Magnetic moments of Ta6V3Co3C2 (Imm2)

The starting structure is Materials Project mp-1218094.

VASP relaxed the atoms and the lattice in PBE, with PBE PAW potentials (C, V_pv, Co, Ta_pv), a 520 eV cutoff, Gaussian smearing of 0.1 eV and 5×5×5 k-points along the computed cell's own vectors. The spins are collinear and spin–orbit coupling is left out, so no moment has an orbital part. An atom's moment is the part within a sphere round it, so the atoms' moments needn't add up to the cell's.

Computing times, on virtual CPUs of a shared Intel Xeon server
Method | k-points | Work | Runs | Total CPU time
PBE (VASP) | 5×5×5 | 1 cell of 28 atoms, relaxed | 5 | 17 h
A total includes any relaxation, mostly from another method's geometry, and further runs for band edges, spin states, other properties or references, whose cells and meshes can differ.

The PBE formation energy is against the pure elements, each relaxed by the same method, and has no fitted corrections. In a test on known compounds, such values lay typically 0.05 eV per atom from measured enthalpies, and over 0.18 in one case of ten. It doesn't show whether the crystal is stable against other compounds.

The crystal is orthorhombic (Imm2). Its 28-atom cell in JSON:
{"lattice_angstrom": [[-4.0625, 4.0758, 5.7558], [4.0625, -4.0758, 5.7558], [4.0625, 4.0758, -5.7558]], "species": ["C", "C", "C", "C", "V", "V", "V", "V", "V", "V", "Co", "Co", "Co", "Co", "Co", "Co", "Ta", "Ta", "Ta", "Ta", "Ta", "Ta", "Ta", "Ta", "Ta", "Ta", "Ta", "Ta"], "fractional": [[0.7502, 0.4993, 0.251], [0.2483, 0.4993, 0.749], [0.2491, 0.9989, 0.7498], [0.2491, 0.4993, 0.2502], [0.2532, 0.005, 0.2482], [0.7568, 0.005, 0.7518], [0.749, 0.4908, 0.7418], [0.749, 0.0073, 0.2582], [0.6344, 0.7956, 0.8388], [0.9568, 0.7956, 0.1612], [0.9557, 0.1148, 0.1591], [0.9557, 0.7966, 0.8409], [0.8549, 0.2002, 0.6547], [0.5455, 0.2002, 0.3453], [0.5434, 0.885, 0.3416], [0.5434, 0.2018, 0.6584], [0.5692, 0.5692, 0.0], [0.185, 0.185, 0.0], [0.5659, 0.1817, 0.9997], [0.182, 0.5662, 0.0003], [0.182, 0.1817, 0.6158], [0.5659, 0.5662, 0.3842], [0.9346, 0.4346, 0.5], [0.32, 0.82, 0.5], [0.9335, 0.8153, 0.4985], [0.3168, 0.435, 0.5015], [0.3168, 0.8153, 0.8818], [0.9335, 0.435, 0.1182]]}

Spin moments in μB, in the same order of atoms:
PBE: 0.00 0.00 0.00 0.00 0.04 0.04 0.02 0.02 0.01 0.01 0.18 0.18 0.07 0.07 0.02 0.02 0.00 0.04 0.01 0.01 0.01 0.01 0.04 0.00 0.01 0.01 0.01 0.01

Net spin moment of the 28-atom cell: PBE gives 0.87 μB
Formation energy: PBE gives −0.396 eV/atom
Volume: PBE gives 13.61 Å³ per atom

In PBE the state given has parallel spins, and no gap or one of under 0.1 eV. Its spins started with sizes of 2.5 μB on V and 2.5 μB on Co. The crystal was first relaxed from a start with parallel spins, and two other patterns of signs were then tried at that geometry. Both ended with much the same moments as the first. An order that wasn't tried may lie lower. The relaxation kept the symmetry of the atoms and their starting spins. Any distortions of under 0.02 Å were then averaged out.